Relaxed structures: Y3Sc3InN7

Biaxial strain was applied to Y3Sc3InN7 in the (0001) plane. Positive strain is tensile. The atoms and the rest of the lattice relaxed, so that the only stress is the imposed one.

Y3Sc3InN7 (R3m), -1.5% biaxial strain in the (0001) plane, relaxed in PBEsol (VASP):
{"group": "R3m", "cell": {"a": 3.263, "c": 56.559}, "sites": [["In", "3a", 0, 0, 0.5726], ["N", "3a", 0, 0, 0.0698], ["N", "3a", 0, 0, 0.2155], ["N", "3a", 0, 0, 0.3581], ["N", "3a", 0, 0, 0.499], ["N", "3a", 0, 0, 0.6463], ["N", "3a", 0, 0, 0.7815], ["N", "3a", 0, 0, 0.9299], ["Sc", "3a", 0, 0, 0.0023], ["Sc", "3a", 0, 0, 0.4256], ["Sc", "3a", 0, 0, 0.7139], ["Y", "3a", 0, 0, 0.1402], ["Y", "3a", 0, 0, 0.2875], ["Y", "3a", 0, 0, 0.8578]]}

Y3Sc3InN7 (R3m), -0.75% biaxial strain in the (0001) plane, relaxed in PBEsol (VASP):
{"group": "R3m", "cell": {"a": 3.288, "c": 56.336}, "sites": [["In", "3a", 0, 0, 0.4273], ["N", "3a", 0, 0, 0.0701], ["N", "3a", 0, 0, 0.2184], ["N", "3a", 0, 0, 0.3537], ["N", "3a", 0, 0, 0.501], ["N", "3a", 0, 0, 0.6419], ["N", "3a", 0, 0, 0.7845], ["N", "3a", 0, 0, 0.9302], ["Sc", "3a", 0, 0, 0.2861], ["Sc", "3a", 0, 0, 0.5744], ["Sc", "3a", 0, 0, 0.9978], ["Y", "3a", 0, 0, 0.1421], ["Y", "3a", 0, 0, 0.7125], ["Y", "3a", 0, 0, 0.8598]]}

Y3Sc3InN7 (R3m), +0.75% biaxial strain in the (0001) plane, relaxed in PBEsol (VASP):
{"group": "R3m", "cell": {"a": 3.338, "c": 55.892}, "sites": [["In", "3a", 0, 0, 0.4274], ["N", "3a", 0, 0, 0.0701], ["N", "3a", 0, 0, 0.2184], ["N", "3a", 0, 0, 0.3539], ["N", "3a", 0, 0, 0.501], ["N", "3a", 0, 0, 0.642], ["N", "3a", 0, 0, 0.7846], ["N", "3a", 0, 0, 0.9302], ["Sc", "3a", 0, 0, 0.2861], ["Sc", "3a", 0, 0, 0.5744], ["Sc", "3a", 0, 0, 0.9978], ["Y", "3a", 0, 0, 0.1421], ["Y", "3a", 0, 0, 0.7126], ["Y", "3a", 0, 0, 0.8598]]}

Y3Sc3InN7 (R3m), +1.5% biaxial strain in the (0001) plane, relaxed in PBEsol (VASP):
{"group": "R3m", "cell": {"a": 3.362, "c": 55.67}, "sites": [["In", "3a", 0, 0, 0.4273], ["N", "3a", 0, 0, 0.0701], ["N", "3a", 0, 0, 0.2183], ["N", "3a", 0, 0, 0.3538], ["N", "3a", 0, 0, 0.5009], ["N", "3a", 0, 0, 0.6419], ["N", "3a", 0, 0, 0.7845], ["N", "3a", 0, 0, 0.9302], ["Sc", "3a", 0, 0, 0.2861], ["Sc", "3a", 0, 0, 0.5744], ["Sc", "3a", 0, 0, 0.9978], ["Y", "3a", 0, 0, 0.142], ["Y", "3a", 0, 0, 0.7126], ["Y", "3a", 0, 0, 0.8597]]}

Y3Sc3InN7 (R3m), +1.5% biaxial strain in the (0001) plane, other dimensions held, relaxed in PBEsol (VASP):
{"group": "R3m", "cell": {"a": 3.362, "c": 56.114}, "sites": [["In", "3a", 0, 0, 0.4274], ["N", "3a", 0, 0, 0.0701], ["N", "3a", 0, 0, 0.2183], ["N", "3a", 0, 0, 0.3539], ["N", "3a", 0, 0, 0.5009], ["N", "3a", 0, 0, 0.642], ["N", "3a", 0, 0, 0.7846], ["N", "3a", 0, 0, 0.9302], ["Sc", "3a", 0, 0, 0.2861], ["Sc", "3a", 0, 0, 0.5744], ["Sc", "3a", 0, 0, 0.9978], ["Y", "3a", 0, 0, 0.1421], ["Y", "3a", 0, 0, 0.7126], ["Y", "3a", 0, 0, 0.8597]]}
